Computed properties of SrRhZnIn (R3m)

The starting structure is a calculated one from the Alexandria database (agm005192575).

The geometry is from r2SCAN (our DFT code, 500 eV cutoff) under symmetry constraints. Single-point runs followed with the hybrid HSE06 (our DFT code). Values from PBEsol (our DFT code) and the machine-learned potential PET-OMAD-S follow a separate relaxation.

Computing times, on virtual CPUs of a shared AMD EPYC server
Method | k-points | One run
r2SCAN (our DFT code) | 9×9×9 | 59 s on 1 CPU
r2SCAN (VASP) | 9×9×9 | not given
PBEsol (our DFT code) | 9×9×9 | 39 s on 1 CPU
r2SCAN+D3(BJ) (our DFT code) | 9×9×9 | 41 s on 1 CPU
HSEsol (our DFT code) | 9×9×9 | 69 s on 8 CPUs
HSE06 (our DFT code) | 9×9×9 | 56 s on 8 CPUs
PET-OMAD-S | n/a | under 1 s on 1 CPU
One run is the wall time to compute the 4-atom cell from scratch, at fixed geometry with those k-points, plus any analysis of its bands, orbitals and charges, which differs between methods.

The Fermi velocity is from interpolated bands, which at times puts it 10 to 20% too low. HSE06 tends to make a metal's bands too wide and its moments too large, so a GGA is often nearer to measurement. The density of states is a broadened average over interpolated bands, and can be 20% or more from the value at the Fermi level itself.

Property | r2SCAN | HSE06 | PBEsol | PET-OMAD-S
Formation energy (eV/atom) | −0.435 | n/a | −0.342 | −0.342
Volume per atom (Å³) | 24.34 | n/a | 23.62 | 23.64
Bulk modulus (GPa) | n/a | n/a | 57 | 51
Density of states at E_F (states/eV per atom) | 0.66 | 0.56 | 0.71 | n/a
Shear modulus (GPa) | n/a | n/a | 21 | 18
Debye temperature from elasticity (K) | n/a | n/a | 207 | 196
Highest phonon at Γ (cm⁻¹) | n/a | n/a | 205 | 204
Mean Fermi velocity (10⁵ m/s) | 3.6 | 4.3 | 3.5 | n/a

It has no band gap in r2SCAN, and the states at the Fermi level are mainly In p and Rh d. It has none in HSEsol or HSE06 either.

At 0 K, PBEsol finds no imaginary vibration at the zone centre.

{"space_group": "R3m (No. 160, hexagonal axes)", "abc_angstrom": [4.406, 4.406, 17.376], "angles": [90, 90, 120], "sites": [["Zn", "3a", 0, 0, 0.5428], ["Sr", "3a", 0, 0, 0.0005], ["Rh", "3a", 0, 0, 0.2007], ["In", "3a", 0, 0, 0.8053]]}